Computed properties of PdSeS (P21/c)

The starting structure is that of PdSe2 (Pbca), with half of the Se replaced by S in one ordered arrangement.

How was it computed?
We optimised the atoms and lattice with plane-wave PBEsol in VASP, keeping the symmetry.

Computing times, on virtual CPUs of a shared server
Method | k-points | One run
PBEsol (VASP) | 4×3×4 | 2.4 min on 1 CPU
One run is the wall time to compute the 12-atom cell from scratch, at fixed geometry with those k-points, plus any analysis of its bands, orbitals and charges, which differs between methods.

The formation energy's elemental references include the S8 molecule.

What does the calculation predict?
Method | Formation energy (eV/atom) | Volume per atom (Å³) | Bulk modulus (GPa) | Highest TO phonon at Γ (cm⁻¹)
PBEsol | −0.292 | 20.24 | 40 | 426

It has no band gap in PBEsol. The machine-learned potential PET-OMat-S has no result, as it relaxes the parent to another structure.

What has been measured?
The measured band gap is 0.65 eV (quoted by Xiao et al., 2021; on samples of about this composition whose sites are disordered), while PBEsol gives 0.00 eV.

What is known of its stability?
At 0 K, PBEsol finds no imaginary vibration at the zone centre.

Where are the atoms?
Monoclinic, P21/c (No. 14), with a = 5.670 Å, b = 7.682 Å, c = 5.575 Å, β = 90.6°
S 4e (0.386, 0.926, 0.109)
Se 4e (0.114, 0.395, 0.107)
Pd 2a (0, 0, 0), 2d (1/2, 0, 1/2)

Pd has 2 S at 2.34 and 2 Se at 2.41 to 2.43 Å.